Computed properties of In3Al2PSb4 (R3m)

This crystal was derived from In3Ga2AsSb4 (R3m; itself made from InSb by substitution) by replacing As by P, then replacing Ga by Al.

Method
Structure relaxed by PBE in the program VASP. Relaxed separately: the machine-learned potential MACE-MPA-0.

Computing times, on virtual CPUs of a shared server
Method | k-points | One run
PBE (VASP) | 9×9×9 | 3.9 min on 8 CPUs
MACE-MPA-0 | n/a | under 1 s on 1 CPU
One run is the wall time to compute the 10-atom cell from scratch, at fixed geometry with those k-points, plus any analysis of its bands, orbitals and charges, which differs between methods.

The formation energy's elemental references include orthorhombic P.

Properties
Method | Formation energy (eV/atom) | Volume per atom (Å³) | Bulk modulus (GPa)
PBE | −0.149 | 31.79 | n/a
MACE-MPA-0 | −0.146 | 31.38 | 47

It has no band gap in PBE. mBJ in the program VASP has no result, as it failed a test of convergence.

Stability
At 0 K, MACE-MPA-0 finds no imaginary vibration in a supercell of 40 atoms.

Structure
data_In3Al2PSb4
_symmetry_space_group_name_H-M 'R3m'
_symmetry_Int_Tables_number 160
_cell_length_a 4.481
_cell_length_b 4.481
_cell_length_c 54.854
_cell_angle_alpha 90
_cell_angle_beta 90
_cell_angle_gamma 120
loop_
_atom_site_label
_atom_site_fract_x
_atom_site_fract_y
_atom_site_fract_z
Al1 0 0 0.5948
Al2 0 0 0.8031
P1 0 0 0.5515
In1 0 0 0.996
In2 0 0 0.2045
In3 0 0 0.401
Sb1 0 0 0.944
Sb2 0 0 0.152
Sb3 0 0 0.7541
Sb4 0 0 0.3491